Relaxed structures: PdCo2NiGe2

In PdCo2NiGe2, one Ni atom in 6 was replaced by Mn, Fe or Pt. All runs used one cell of 36 atoms, in which the atoms and the lattice relaxed.

PdCo2NiGe2 (P3m1), spin-polarized, relaxed in PBEsol:
{"group": "P3m1", "cell": {"a": 3.994, "c": 5.23}, "sites": [["Co", "1a", 0, 0, 0.4993], ["Co", "1b", "1/3", "2/3", 0.7473], ["Ge", "1b", "1/3", "2/3", 0.2859], ["Ge", "1c", "2/3", "1/3", 0.7211], ["Ni", "1c", "2/3", "1/3", 0.2475], ["Pd", "1a", 0, 0, 0.999]]}

PdCo2NiGe2 (P3m1), spin-polarized, relaxed in r2SCAN (doubtful):
{"group": "P3m1", "cell": {"a": 4.024, "c": 5.345}, "sites": [["Co", "1a", 0, 0, 0.5051], ["Co", "1b", "1/3", "2/3", 0.7288], ["Ge", "1b", "1/3", "2/3", 0.2715], ["Ge", "1c", "2/3", "1/3", 0.7324], ["Ni", "1c", "2/3", "1/3", 0.2598], ["Pd", "1a", 0, 0, 0.0024]]}

Mn substituting for Ni in PdCo2NiGe2 (P3m1), 1 in 6, spin-polarized, relaxed in PBEsol:
{"group": "P31m", "cell": {"a": 6.92, "c": 10.564}, "sites": [["Co", "3c", 0, 0.3199, 0.1454], ["Co", "3c", 0, 0.3396, 0.6223], ["Co", "3c", 0, 0.6504, 0.2537], ["Co", "3c", 0, 0.6695, 0.7498], ["Ge", "1a", 0, 0, 0.0932], ["Ge", "1a", 0, 0, 0.6414], ["Ge", "2b", "1/3", "2/3", 0.1428], ["Ge", "2b", "1/3", "2/3", 0.6408], ["Ge", "3c", 0, 0.3352, 0.85], ["Ge", "3c", 0, 0.3366, 0.3708], ["Mn", "1a", 0, 0, 0.318], ["Ni", "1a", 0, 0, 0.8732], ["Ni", "2b", "1/3", "2/3", 0.3874], ["Ni", "2b", "1/3", "2/3", 0.875], ["Pd", "3c", 0, 0.6532, 0.0049], ["Pd", "3c", 0, 0.6872, 0.4973]]}

Fe substituting for Ni in PdCo2NiGe2 (P3m1), 1 in 6, spin-polarized, relaxed in PBEsol:
{"group": "P31m", "cell": {"a": 6.927, "c": 10.433}, "sites": [["Co", "3c", 0, 0.3333, 0.7497], ["Co", "3c", 0, 0.3407, 0.2502], ["Co", "3c", 0, 0.6645, 0.8757], ["Co", "3c", 0, 0.6706, 0.3723], ["Fe", "1a", 0, 0, 0.6148], ["Ge", "1a", 0, 0, 0.3715], ["Ge", "1a", 0, 0, 0.8505], ["Ge", "2b", "1/3", "2/3", 0.359], ["Ge", "2b", "1/3", "2/3", 0.8614], ["Ge", "3c", 0, 0.6662, 0.1408], ["Ge", "3c", 0, 0.6685, 0.643], ["Ni", "1a", 0, 0, 0.1388], ["Ni", "2b", "1/3", "2/3", 0.1193], ["Ni", "2b", "1/3", "2/3", 0.6264], ["Pd", "3c", 0, 0.3242, 0.0004], ["Pd", "3c", 0, 0.3428, 0.4988]]}

Pt substituting for Ni in PdCo2NiGe2 (P3m1), 1 in 6, spin-polarized, relaxed in PBEsol:
{"group": "P31m", "cell": {"a": 6.946, "c": 10.547}, "sites": [["Co", "3c", 0, 0.3298, 0.633], ["Co", "3c", 0, 0.3339, 0.1224], ["Co", "3c", 0, 0.6666, 0.2488], ["Co", "3c", 0, 0.667, 0.7519], ["Ge", "1a", 0, 0, 0.1328], ["Ge", "1a", 0, 0, 0.6427], ["Ge", "2b", "1/3", "2/3", 0.1373], ["Ge", "2b", "1/3", "2/3", 0.6399], ["Ge", "3c", 0, 0.3334, 0.8597], ["Ge", "3c", 0, 0.3449, 0.3485], ["Ni", "1a", 0, 0, 0.8776], ["Ni", "2b", "1/3", "2/3", 0.3741], ["Ni", "2b", "1/3", "2/3", 0.8754], ["Pd", "3c", 0, 0.6495, 0.5056], ["Pd", "3c", 0, 0.6661, 0.9989], ["Pt", "1a", 0, 0, 0.3875]]}

Pt substituting for Ni in PdCo2NiGe2 (P3m1), 1 in 6, spin-polarized, relaxed in r2SCAN (doubtful):
{"group": "P31m", "cell": {"a": 6.987, "c": 10.972}, "sites": [["Co", "3c", 0, 0.3284, 0.123], ["Co", "3c", 0, 0.3566, 0.6707], ["Co", "3c", 0, 0.6685, 0.2436], ["Co", "3c", 0, 0.7174, 0.7534], ["Ge", "1a", 0, 0, 0.1356], ["Ge", "1a", 0, 0, 0.6187], ["Ge", "2b", "1/3", "2/3", 0.1414], ["Ge", "2b", "1/3", "2/3", 0.6054], ["Ge", "3c", 0, 0.3305, 0.8853], ["Ge", "3c", 0, 0.3448, 0.3427], ["Ni", "1a", 0, 0, 0.915], ["Ni", "2b", "1/3", "2/3", 0.3716], ["Ni", "2b", "1/3", "2/3", 0.8228], ["Pd", "3c", 0, 0.6428, 0.9948], ["Pd", "3c", 0, 0.6511, 0.5075], ["Pt", "1a", 0, 0, 0.3853]]}
